Trigonal IrCo3Ni3 from first principles

This crystal was modelled from RuCo3Ni3 (R3m; itself made from Ni by substitution) by replacing Ru by Ir.

r2SCAN: meta-GGA DFT (our DFT code), gave the structure
PBEsol: plane-wave DFT (our DFT code), relaxed for itself
SevenNet-0: machine-learned potential, relaxed for itself

Computing times, on virtual CPUs of a shared AMD EPYC server
Method | k-points | One run
r2SCAN (our DFT code) | 17×17×17 | 2.8 min on 12 CPUs
r2SCAN (VASP) | 17×17×17 | not given
PBEsol (our DFT code) | 17×17×17 | 2.8 min on 4 CPUs
SevenNet-0 | n/a | under 1 s on 1 CPU
PBEsol+DMFT (w2dynamics) | 16×16×16 | not given
One run is the wall time to compute the 7-atom cell from scratch, at fixed geometry with those k-points, plus any analysis of its bands, orbitals and charges, which differs between methods. DMFT's k-points and times are for primitive cells, which can have fewer atoms, and one run covers its bands and all the iterations of its loop.

r2SCAN tends to overstate a metal's moments. The density of states is a broadened average over interpolated bands, and can be 20% or more from the value at the Fermi level itself. Bulk IrCo3Ni3 was computed with parallel spins. At its relaxed geometry under PBEsol, the lower of two antiparallel starts ends within 15 meV per magnetic atom, so the true order is left open.

Property | r2SCAN | PBEsol | SevenNet-0
Formation energy (eV/atom) | 0.057 | 0.072 | 0.079
Spin moment per atom (μB) | 1.21 | 1.00 | n/a
Volume per atom (Å³) | 11.44 | 11.19 | 11.73
Bulk modulus (GPa) | n/a | n/a | 248
Density of states at E_F (states/eV per atom) | 1.05 | 1.35 | n/a

It has no band gap in r2SCAN, and the states at the Fermi level are mainly Ni d and Co d. Dynamical mean-field theory (PBEsol+DMFT in w2dynamics; U = 7.3 eV and J = 0.88 eV on Co d; U = 8.5 eV and J = 0.93 eV on Ni d) describes the paramagnet at 600 K. Such results depend on U and J. The paramagnet is a Fermi liquid. It has a mass enhancement of 2.3 and unscreened d moments of up to 1.0 μB.

At 0 K, SevenNet-0 finds no imaginary vibration at the zone centre. In r2SCAN it is unstable against its elements.

{"space_group": "R3m (No. 160, hexagonal axes)", "abc_angstrom": [2.55, 2.55, 42.638], "angles": [90, 90, 120], "sites": [["Co", "3a", 0, 0, 0.0031], ["Co", "3a", 0, 0, 0.5679], ["Co", "3a", 0, 0, 0.8555], ["Ni", "3a", 0, 0, 0.1423], ["Ni", "3a", 0, 0, 0.4292], ["Ni", "3a", 0, 0, 0.716], ["Ir", "3a", 0, 0, 0.2859]]}